Crystal record: Ba2ZnO3 (Cmc21)

Ba2ZnO3 was built from Ca2ZnO3 (Cmc21) by replacing Ca by Ba.

Method
The geometry is from PBEsol (our DFT code, 420 eV cutoff) under symmetry constraints. Single-point runs followed with the hybrid HSE06 (our DFT code).

Computing times, on virtual CPUs of a shared AMD EPYC server
Method | k-points | One run
PBEsol (our DFT code) | 5×5×6 | 52 s on 1 CPU
rSCAN (VASP) | 5×5×6 | not given
TASK (VASP) | 5×5×6 | not given
HSE06 (our DFT code) | 3×3×3 | 74 s on 1 CPU
PBE0 (our DFT code) | 3×3×3 | 60 s on 1 CPU
One run is the wall time to compute the 12-atom cell from scratch, at fixed geometry with those k-points, plus any analysis of its bands, orbitals and charges, which differs between methods.

An atom moved by 1.1 Å as the cell relaxed, so its bonds may not be those that it was built with. The cell's proportions changed by 33% as it relaxed. For the thermal conductivity, force constants were fitted to randomly displaced supercells, with k-meshes of their own, for the phonons' Boltzmann equation with three-phonon, four-phonon and isotope scattering. The crystal is perfect, ordered and at its 0 K volume, and conduction and scattering by electrons are left out. With PBEsol, half of about 90 measured crystals came within a fifth and nine in ten within a factor of 1.7, not counting the softest and most anharmonic, for which no value is given. Heat that tunnels between modes is added, by Wigner's formula. Where vibrations are sensitive to thermal motion, as here, PBEsol has typically come out a sixth too low. A random alloy can conduct several times less than an ordered one, and tens of times less if its masses differ widely.

Properties
Property | PBEsol | HSE06
Band gap (eV) | 1.90 | 3.35
Formation energy (eV/atom) | −2.246 | n/a
Volume per atom (Å³) | 17.73 | n/a
Mean lattice thermal conductivity at 300 K (W/(m K)) | 1.8 | n/a

In PBEsol the gap is indirect; the valence edge is mainly O p. The machine-learned potential PET-OMat-S disagrees on the volume per atom, giving 19.16 Å³.

Experiment
A sample of this composition has been made, with a cell that fits C2/c (quoted by Materials Cloud (n.d.)).

Stability
At 0 K, PBEsol finds no imaginary vibration at the zone centre, though the machine-learned potential PET-OMat-S finds a vibration that is very soft or unstable.

Structure
The crystal is orthorhombic (Cmc21). Its primitive cell in POSCAR format:
Ba2ZnO3
1.0
6.192 -2.9469 0
6.192 2.9469 0
0 0 5.8283
O Ba Zn
6 4 2
Direct
0.4828 0.5172 0.7965
0.5172 0.4828 0.2965
0.319 0.9787 0.5161
0.681 0.0213 0.0161
0.0213 0.681 0.5161
0.9787 0.319 0.0161
0.4124 0.8814 0.0465
0.5876 0.1186 0.5465
0.1186 0.5876 0.0465
0.8814 0.4124 0.5465
0.2729 0.7271 0.5341
0.7271 0.2729 0.0341